Relaxed structures: Ga7N3P4

In Ga7N3P4, one Ga atom in 21 (site 4 of 7) was replaced by Si or Pb. All runs used one cell of 42 atoms, in which the atoms and the lattice relaxed.

Ga7N3P4 (Cm), relaxed in r2SCAN (our DFT code):
{"group": "Cm", "cell": {"a": 6.197, "b": 3.578, "c": 20.65, "beta": 95.75}, "sites": [["Ga", "2a", 0.0004, 0, 0.001], ["Ga", "2a", 0.0735, 0.5, 0.7206], ["Ga", "2a", 0.1466, 0, 0.4398], ["Ga", "2a", 0.2074, 0.5, 0.122], ["Ga", "2a", 0.2932, 0, 0.8796], ["Ga", "2a", 0.3538, 0.5, 0.5615], ["Ga", "2a", 0.4269, 0, 0.2809], ["N", "2a", 0.0318, 0, 0.0953], ["N", "2a", 0.1783, 0, 0.5348], ["N", "2a", 0.3249, 0, 0.9746], ["P", "2a", 0.1113, 0.5, 0.8338], ["P", "2a", 0.2454, 0.5, 0.2361], ["P", "2a", 0.3919, 0.5, 0.6757], ["P", "2a", 0.4648, 0, 0.3942]]}

Ga7N3P4 (Cm), relaxed in PBEsol (our DFT code):
{"group": "Cm", "cell": {"a": 6.181, "b": 3.569, "c": 20.647, "beta": 95.74}, "sites": [["Ga", "2a", 0.073, 0.5, 0.7189], ["Ga", "2a", 0.1462, 0, 0.4386], ["Ga", "2a", 0.2067, 0.5, 0.1202], ["Ga", "2a", 0.2927, 0, 0.8781], ["Ga", "2a", 0.3533, 0.5, 0.56], ["Ga", "2a", 0.4264, 0, 0.2792], ["Ga", "2a", 0.4997, 0.5, 0.9991], ["N", "2a", 0.175, 0.5, 0.0252], ["N", "2a", 0.3217, 0.5, 0.4649], ["N", "2a", 0.4682, 0.5, 0.9046], ["P", "2a", 0.0353, 0.5, 0.606], ["P", "2a", 0.1082, 0, 0.3245], ["P", "2a", 0.2548, 0, 0.7641], ["P", "2a", 0.3887, 0, 0.1663]]}

Ga7N3P4 (Cm), relaxed in SOGGA (VASP):
{"group": "Cm", "cell": {"a": 6.155, "b": 3.555, "c": 20.593, "beta": 95.73}, "sites": [["Ga", "2a", 0.0003, 0, 0.0009], ["Ga", "2a", 0.0737, 0.5, 0.7209], ["Ga", "2a", 0.1467, 0, 0.4401], ["Ga", "2a", 0.2071, 0.5, 0.1217], ["Ga", "2a", 0.2934, 0, 0.88], ["Ga", "2a", 0.3538, 0.5, 0.5613], ["Ga", "2a", 0.4269, 0, 0.2811], ["N", "2a", 0.0317, 0, 0.0953], ["N", "2a", 0.1784, 0, 0.5352], ["N", "2a", 0.325, 0, 0.9749], ["P", "2a", 0.1113, 0.5, 0.8336], ["P", "2a", 0.2451, 0.5, 0.2357], ["P", "2a", 0.3919, 0.5, 0.6754], ["P", "2a", 0.4647, 0, 0.3939]]}

Si substituting for Ga (site 4 of 7) in Ga7N3P4 (Cm), 1 in 21, relaxed in r2SCAN (our DFT code):
42
Lattice="0.0007 -6.2047 0.0003 -5.3737 -3.1018 -0.0003 1.7898 -1.0333 -20.5151" pbc="T T T"
N -3.584 -6.203 -19.992
N -0.002 -6.204 -19.995
N -1.793 -3.1 -19.995
Ga -3.583 -6.204 -18.038
Ga -0.001 -6.204 -18.043
Ga -1.792 -3.101 -18.043
P -3.583 -8.274 -17.105
P -1.79 -5.168 -17.105
P -0.002 -2.067 -17.105
Ga -3.583 -8.281 -14.781
Ga -1.784 -5.165 -14.781
Ga -0.008 -2.063 -14.781
P -1.801 -7.232 -13.854
P -3.583 -4.147 -13.854
P 0.009 -4.13 -13.854
Ga -1.743 -7.266 -11.516
Ga -0.049 -4.164 -11.516
Ga -3.583 -4.08 -11.516
N 0 -6.204 -10.987
N -1.792 -3.102 -10.987
N -3.583 -6.204 -10.836
Si -3.583 -6.204 -9.09
Ga 0 -6.204 -9.064
Ga -1.792 -3.102 -9.064
P -3.583 -8.201 -8.126
P -1.853 -5.206 -8.126
P 0.062 -2.104 -8.126
Ga -3.583 -8.252 -5.753
Ga -1.809 -5.18 -5.753
Ga 0.017 -2.078 -5.753
P -1.78 -7.245 -4.855
P -3.583 -4.122 -4.855
P -0.012 -4.143 -4.855
Ga -1.787 -7.24 -2.471
Ga -3.582 -4.132 -2.471
Ga -0.003 -4.138 -2.471
N -3.582 -6.204 -1.964
N 0 -6.205 -1.957
N -1.791 -3.102 -1.958
Ga -3.582 -6.204 -0.014
Ga 0.001 -6.205 -0.01
Ga -1.791 -3.102 -0.01

Si substituting for Ga (site 4 of 7) in Ga7N3P4 (Cm), 1 in 21, relaxed in PBEsol (our DFT code):
42
Lattice="0.0008 -6.1875 0.0004 -5.3589 -3.0931 -0.0004 1.7841 -1.0301 -20.512" pbc="T T T"
N -3.575 -6.186 -19.993
N -0.003 -6.186 -19.997
N -1.789 -3.091 -19.998
Ga -3.573 -6.186 -18.039
Ga -0.002 -6.187 -18.045
Ga -1.788 -3.092 -18.045
P -3.574 -8.251 -17.099
P -1.785 -5.153 -17.099
P -0.003 -2.061 -17.099
Ga -3.573 -8.259 -14.781
Ga -1.779 -5.15 -14.781
Ga -0.01 -2.057 -14.781
P -1.798 -7.211 -13.848
P -3.574 -4.136 -13.848
P 0.01 -4.118 -13.848
Ga -1.743 -7.243 -11.511
Ga -3.573 -4.073 -11.511
Ga -0.044 -4.15 -11.511
N 0 -6.187 -10.99
N -1.787 -3.093 -10.991
N -3.574 -6.186 -10.844
Si -3.573 -6.186 -9.09
Ga 0 -6.187 -9.067
Ga -1.787 -3.093 -9.067
P -3.573 -8.179 -8.12
P -1.847 -5.19 -8.12
P 0.06 -2.097 -8.12
Ga -3.573 -8.228 -5.756
Ga -1.805 -5.166 -5.756
Ga 0.017 -2.072 -5.755
P -1.774 -7.225 -4.848
P -3.573 -4.109 -4.848
P -0.013 -4.132 -4.848
Ga -1.782 -7.22 -2.467
Ga -3.573 -4.121 -2.468
Ga -0.003 -4.127 -2.467
N -3.573 -6.187 -1.966
N 0 -6.188 -1.959
N -1.786 -3.093 -1.959
Ga -3.573 -6.187 -0.012
Ga 0.001 -6.188 -0.007
Ga -1.786 -3.093 -0.008

Si substituting for Ga (site 4 of 7) in Ga7N3P4 (Cm), 1 in 21, relaxed in SOGGA (VASP):
42
Lattice="0.0008 -6.1625 0.0004 -5.3373 -3.0806 -0.0004 1.777 -1.0259 -20.4541" pbc="T T T"
N -3.56 -6.161 -19.941
N -0.002 -6.161 -19.945
N -1.781 -3.079 -19.945
Ga -3.559 -6.161 -17.992
Ga -0.002 -6.162 -17.998
Ga -1.781 -3.079 -17.999
P -3.559 -8.218 -17.05
P -1.778 -5.132 -17.05
P -0.003 -2.052 -17.05
Ga -3.56 -8.226 -14.741
Ga -1.771 -5.129 -14.741
Ga -0.011 -2.048 -14.741
P -1.791 -7.182 -13.806
P -3.56 -4.12 -13.806
P 0.01 -4.101 -13.806
Ga -1.737 -7.213 -11.477
Ga -3.559 -4.058 -11.478
Ga -0.043 -4.132 -11.477
N 0 -6.162 -10.961
N -1.78 -3.081 -10.962
N -3.559 -6.161 -10.82
Si -3.559 -6.161 -9.065
Ga 0 -6.162 -9.044
Ga -1.78 -3.08 -9.044
P -3.558 -8.148 -8.093
P -1.838 -5.169 -8.093
P 0.058 -2.088 -8.093
Ga -3.558 -8.194 -5.739
Ga -1.798 -5.145 -5.739
Ga 0.017 -2.064 -5.739
P -1.766 -7.196 -4.829
P -3.559 -4.092 -4.83
P -0.013 -4.115 -4.829
Ga -1.775 -7.191 -2.458
Ga -3.558 -4.104 -2.459
Ga -0.003 -4.11 -2.458
N -3.558 -6.162 -1.961
N 0.001 -6.163 -1.954
N -1.778 -3.081 -1.954
Ga -3.558 -6.162 -0.011
Ga -1.778 -3.081 -0.007
Ga 0 -0.001 -0.007

Si substituting for Ga (site 4 of 7) in Ga7N3P4 (Cm), 1 in 21, relaxed in HSE06 (our DFT code):
42
Lattice="-0.0008 -6.2067 -0.0003 -5.3747 -3.1041 0.0003 1.7931 -1.0352 -20.5674" pbc="T T T"
N -3.581 -6.209 -20.045
N 0.001 -6.208 -20.048
N -1.789 -3.105 -20.048
Ga -3.581 -6.209 -18.092
Ga 0.001 -6.208 -18.097
Ga -1.79 -3.104 -18.097
P -3.583 -8.279 -17.149
P -1.789 -5.172 -17.149
P 0 -2.069 -17.149
Ga -3.583 -8.286 -14.819
Ga -1.783 -5.169 -14.819
Ga -0.007 -2.065 -14.819
P -1.801 -7.236 -13.884
P -3.582 -4.15 -13.883
P 0.01 -4.133 -13.883
Ga -1.744 -7.27 -11.538
Ga -0.049 -4.166 -11.538
Ga -3.583 -4.082 -11.538
N -0.001 -6.207 -11.013
N -1.791 -3.104 -11.013
N -3.583 -6.208 -10.861
Si -3.583 -6.208 -9.12
Ga 0 -6.207 -9.094
Ga -1.791 -3.104 -9.094
P -3.583 -8.2 -8.149
P -1.858 -5.211 -8.149
P 0.066 -2.107 -8.149
Ga -3.583 -8.255 -5.771
Ga -1.81 -5.184 -5.771
Ga 0.019 -2.08 -5.771
P -1.779 -7.249 -4.862
P -3.583 -4.124 -4.862
P -0.013 -4.145 -4.862
Ga -1.789 -7.243 -2.474
Ga -3.584 -4.134 -2.474
Ga -0.004 -4.14 -2.474
N -3.584 -6.207 -1.967
N -0.001 -6.207 -1.961
N -1.792 -3.104 -1.961
Ga -3.584 -6.207 -0.017
Ga -0.001 -6.207 -0.013
Ga -1.791 -3.104 -0.013

Pb substituting for Ga (site 4 of 7) in Ga7N3P4 (Cm), 1 in 21, relaxed in r2SCAN (our DFT code):
42
Lattice="0.0007 -6.249 0.0003 -5.4122 -3.1239 -0.0003 1.8024 -1.0406 -20.7233" pbc="T T T"
Ga -1.805 -7.289 -20.715
Ga -0.002 -4.165 -20.72
Ga 1.802 -1.04 -20.72
N -3.61 -6.247 -20.195
N -0.001 -6.248 -20.191
N -1.806 -3.124 -20.191
Ga -3.61 -6.247 -18.241
Ga 0 -6.248 -18.236
Ga -1.806 -3.124 -18.236
P -3.608 -8.329 -17.316
P -1.807 -5.208 -17.316
P 0 -2.083 -17.316
Ga -3.609 -8.327 -14.987
Ga -1.808 -5.208 -14.987
Ga 0.002 -2.084 -14.986
P -1.799 -7.293 -14.076
P -3.609 -4.158 -14.077
P -0.006 -4.169 -14.076
Ga -1.782 -7.302 -11.73
Ga -0.022 -4.178 -11.73
Ga -3.609 -4.14 -11.73
N -3.608 -6.248 -11.262
N 0 -6.249 -11.13
N -1.805 -3.124 -11.131
Ga 0 -6.249 -9.205
Ga -1.805 -3.124 -9.205
Pb -3.609 -6.248 -9.069
P -3.608 -8.531 -8.077
P -1.631 -5.107 -8.077
P -0.174 -1.983 -8.077
Ga -3.608 -8.35 -5.716
Ga -1.788 -5.198 -5.716
Ga -0.016 -2.073 -5.716
P -1.815 -7.283 -4.832
P -3.608 -4.179 -4.832
P 0.012 -4.159 -4.832
Ga -1.808 -7.287 -2.446
Ga -3.608 -4.171 -2.446
Ga 0.005 -4.163 -2.446
N -3.608 -6.249 -1.937
N 0.001 -6.248 -1.945
N -1.804 -3.124 -1.946

Pb substituting for Ga (site 4 of 7) in Ga7N3P4 (Cm), 1 in 21, relaxed in PBEsol (our DFT code):
42
Lattice="0.0008 -6.2298 0.0005 -5.3955 -3.1142 -0.0005 1.796 -1.0369 -20.7184" pbc="T T T"
Ga -1.8 -7.266 -20.708
Ga -0.003 -4.152 -20.714
Ga 1.796 -1.037 -20.714
N -3.6 -6.227 -20.195
N -0.002 -6.228 -20.191
N -1.801 -3.113 -20.191
Ga -3.6 -6.227 -18.241
Ga -0.001 -6.228 -18.236
Ga -1.801 -3.114 -18.236
P -3.598 -8.302 -17.309
P -1.802 -5.192 -17.309
P -0.001 -2.076 -17.309
Ga -3.598 -8.301 -14.985
Ga -1.803 -5.192 -14.985
Ga 0.001 -2.077 -14.985
P -1.794 -7.27 -14.068
P -0.006 -4.155 -14.068
P -3.598 -4.146 -14.069
Ga -1.781 -7.277 -11.723
Ga -0.018 -4.163 -11.723
Ga -3.598 -4.132 -11.724
N -3.598 -6.229 -11.254
N -0.001 -6.229 -11.138
N -1.8 -3.114 -11.139
Ga 0 -6.229 -9.215
Ga -1.799 -3.114 -9.215
Pb -3.598 -6.228 -9.054
P -3.597 -8.517 -8.071
P -1.615 -5.085 -8.071
P -0.184 -1.97 -8.07
Ga -3.597 -8.324 -5.719
Ga -1.783 -5.181 -5.719
Ga -0.017 -2.067 -5.718
P -1.811 -7.26 -4.825
P -3.597 -4.167 -4.826
P 0.012 -4.146 -4.825
Ga -1.803 -7.265 -2.442
Ga -3.597 -4.158 -2.443
Ga 0.005 -4.15 -2.442
N -3.597 -6.229 -1.939
N 0.001 -6.229 -1.948
N -1.799 -3.115 -1.948

Pb substituting for Ga (site 4 of 7) in Ga7N3P4 (Cm), 1 in 21, relaxed in SOGGA (VASP):
42
Lattice="0.0009 -6.2038 0.0005 -5.3731 -3.1011 -0.0005 1.7885 -1.0326 -20.6578" pbc="T T T"
Ga -0.003 -4.134 -20.653
Ga 1.788 -1.032 -20.653
Ga -1.793 -7.236 -20.646
N -3.586 -6.201 -20.141
N -0.002 -6.202 -20.137
N -1.794 -3.1 -20.137
Ga -3.586 -6.201 -18.192
Ga -0.002 -6.201 -18.187
Ga -1.794 -3.101 -18.188
P -3.584 -8.267 -17.258
P -1.795 -5.169 -17.258
P -0.002 -2.067 -17.258
Ga -3.584 -8.266 -14.943
Ga -1.797 -5.17 -14.943
Ga 0 -2.068 -14.943
P -1.788 -7.239 -14.024
P -3.584 -4.128 -14.024
P -0.007 -4.137 -14.024
Ga -1.775 -7.246 -11.687
Ga -3.583 -4.116 -11.688
Ga -0.017 -4.145 -11.687
N -3.583 -6.203 -11.219
N -0.001 -6.203 -11.109
N -1.792 -3.101 -11.109
Ga 0 -6.204 -9.193
Ga -1.791 -3.101 -9.193
Pb -3.583 -6.203 -9.023
P -3.582 -8.486 -8.044
P -1.605 -5.062 -8.044
P -0.187 -1.96 -8.043
Ga -3.582 -8.29 -5.702
Ga -1.774 -5.16 -5.702
Ga -0.016 -2.058 -5.702
P -1.803 -7.23 -4.807
P -3.582 -4.15 -4.807
P 0.013 -4.129 -4.807
Ga -1.795 -7.235 -2.433
Ga -3.581 -4.142 -2.433
Ga 0.006 -4.133 -2.433
N -3.581 -6.203 -1.933
N 0.001 -6.203 -1.943
N -1.791 -3.102 -1.943

Pb substituting for Ga (site 4 of 7) in Ga7N3P4 (Cm), 1 in 21, relaxed in HSE06 (our DFT code):
42
Lattice="-0.0009 -6.249 -0.0004 -5.4113 -3.1253 0.0004 1.8057 -1.0425 -20.7749" pbc="T T T"
Ga -1.802 -7.292 -20.77
N -3.606 -6.251 -20.248
N 0.003 -6.25 -20.245
N -1.801 -3.127 -20.245
Ga -3.606 -6.251 -18.295
Ga 0.002 -6.25 -18.291
Ga -1.802 -3.127 -18.29
P -3.606 -8.332 -17.36
P -1.804 -5.21 -17.36
P 0.003 -2.085 -17.36
Ga -3.607 -8.33 -15.024
Ga -1.805 -5.211 -15.024
Ga 0.004 -2.086 -15.024
P -1.798 -7.295 -14.104
P -3.606 -4.162 -14.104
P -0.004 -4.17 -14.105
Ga -1.783 -7.303 -11.751
Ga -0.02 -4.178 -11.751
Ga -3.607 -4.144 -11.75
N -3.607 -6.25 -11.266
N 0 -6.25 -11.158
N -1.803 -3.126 -11.157
Ga 0 -6.25 -9.237
Ga -1.803 -3.125 -9.237
Pb -3.607 -6.25 -9.09
P -3.608 -8.525 -8.101
P -1.637 -5.112 -8.101
P -0.166 -1.987 -8.102
Ga -3.608 -8.352 -5.734
Ga -1.788 -5.199 -5.734
Ga -0.016 -2.074 -5.735
P -1.816 -7.284 -4.84
P -3.608 -4.18 -4.84
P 0.011 -4.159 -4.84
Ga -1.81 -7.288 -2.45
Ga -3.608 -4.172 -2.45
Ga 0.004 -4.163 -2.451
N -0.001 -6.249 -1.95
N -3.608 -6.25 -1.941
N -1.804 -3.125 -1.95
Ga -1.804 -3.125 0
Ga 0 0 0
